Relaxed structures: Zn2VO4

In Zn2VO4, every Zn atom was replaced by Mg or Mn. Each began in the structure of Zn2VO4, and the atoms and the lattice relaxed within its symmetry.

Zn2VO4 (C2/m), spin-polarized, relaxed in HISS:
{"group": "C2/m", "cell": {"a": 10.784, "b": 3.061, "c": 5.015, "beta": 110.23}, "sites": [["O", "4i", 0.0782, 0.5, 0.8698], ["O", "4i", 0.1417, 0, 0.3465], ["V", "2a", 0, 0, 0], ["Zn", "4i", 0.1627, 0.5, 0.6035]]}

Zn2VO4 (C2/m), spin-polarized, relaxed in HSE06:
{"group": "C2/m", "cell": {"a": 10.952, "b": 3.078, "c": 5.006, "beta": 109.72}, "sites": [["O", "4i", 0.0718, 0.5, 0.8559], ["O", "4i", 0.1452, 0, 0.3362], ["V", "2a", 0, 0, 0], ["Zn", "4i", 0.1589, 0.5, 0.5921]]}

Mg2VO4 (C2/m), spin-polarized, relaxed in r2SCAN:
{"group": "C2/m", "cell": {"a": 10.851, "b": 3.161, "c": 4.929, "beta": 109.95}, "sites": [["Mg", "4i", 0.141, 0.5, 0.5261], ["O", "4i", 0.0489, 0.5, 0.8024], ["O", "4i", 0.1601, 0, 0.3008], ["V", "2a", 0, 0, 0]]}

Mg2VO4 (C2/m), spin-polarized, relaxed in HISS:
{"group": "C2/m", "cell": {"a": 10.811, "b": 3.134, "c": 4.917, "beta": 110.23}, "sites": [["Mg", "4i", 0.1417, 0.5, 0.5297], ["O", "4i", 0.049, 0.5, 0.804], ["O", "4i", 0.1587, 0, 0.3013], ["V", "2a", 0, 0, 0]]}

Mn2VO4 (C2/m), spin-polarized, not the ground state, relaxed in r2SCAN:
{"group": "C2/m", "cell": {"a": 11.312, "b": 3.153, "c": 5.07, "beta": 111.68}, "sites": [["Mn", "4i", 0.1464, 0.5, 0.5631], ["O", "4i", 0.05, 0.5, 0.8126], ["O", "4i", 0.1564, 0, 0.3096], ["V", "2a", 0, 0, 0]]}

Mn2VO4 (C2/m), spin-polarized, not the ground state, relaxed in HISS:
{"group": "C2/m", "cell": {"a": 11.4, "b": 3.134, "c": 5.077, "beta": 112.36}, "sites": [["Mn", "4i", 0.1469, 0.5, 0.5659], ["O", "4i", 0.0492, 0.5, 0.817], ["O", "4i", 0.154, 0, 0.3023], ["V", "2a", 0, 0, 0]]}

Mn2VO4 (C2/m), spin-polarized, not the ground state, relaxed in HSE06:
{"group": "C2/m", "cell": {"a": 11.392, "b": 3.147, "c": 5.084, "beta": 112.13}, "sites": [["Mn", "4i", 0.1461, 0.5, 0.5633], ["O", "4i", 0.0496, 0.5, 0.8163], ["O", "4i", 0.1546, 0, 0.3029], ["V", "2a", 0, 0, 0]]}

Mn2VO4 (C2/m), held on the lattice of Zn2VO4, spin-polarized, relaxed in PBEsol (doubtful):
{"group": "C2/m", "cell": {"a": 10.772, "b": 3.028, "c": 5.08, "beta": 109.42}, "sites": [["Mn", "4i", 0.1772, 0.5, 0.6436], ["O", "4i", 0.0921, 0.5, 0.9066], ["O", "4i", 0.1351, 0, 0.3737], ["V", "2a", 0, 0, 0]]}

Mn2VO4 (C2/m), held on the lattice of Zn2VO4, spin-polarized, relaxed in r2SCAN (doubtful: this method may have relaxed the cell to another structure than the given one):
{"group": "C2/m", "cell": {"a": 10.336, "b": 3.057, "c": 5.083, "beta": 115.51}, "sites": [["Mn", "4i", 0.1945, 0.5, 0.6848], ["O", "4i", 0.1174, 0, 0.4033], ["O", "4i", 0.1235, 0.5, 0.9844], ["V", "2a", 0, 0, 0]]}

Mn2VO4 (C2/m), held on the lattice of Zn2VO4, spin-polarized, relaxed in HISS:
{"group": "C2/m", "cell": {"a": 10.854, "b": 3.062, "c": 4.993, "beta": 109.99}, "sites": [["Mn", "4i", 0.1805, 0.5, 0.6478], ["O", "4i", 0.0923, 0.5, 0.9162], ["O", "4i", 0.1284, 0, 0.3654], ["V", "2a", 0, 0, 0]]}

Mn2VO4 (C2/m), held on the lattice of Zn2VO4, spin-polarized, relaxed in HSE06:
{"group": "C2/m", "cell": {"a": 10.95, "b": 3.077, "c": 5.007, "beta": 109.73}, "sites": [["Mn", "4i", 0.1736, 0.5, 0.6321], ["O", "4i", 0.0835, 0.5, 0.8929], ["O", "4i", 0.1349, 0, 0.3543], ["V", "2a", 0, 0, 0]]}
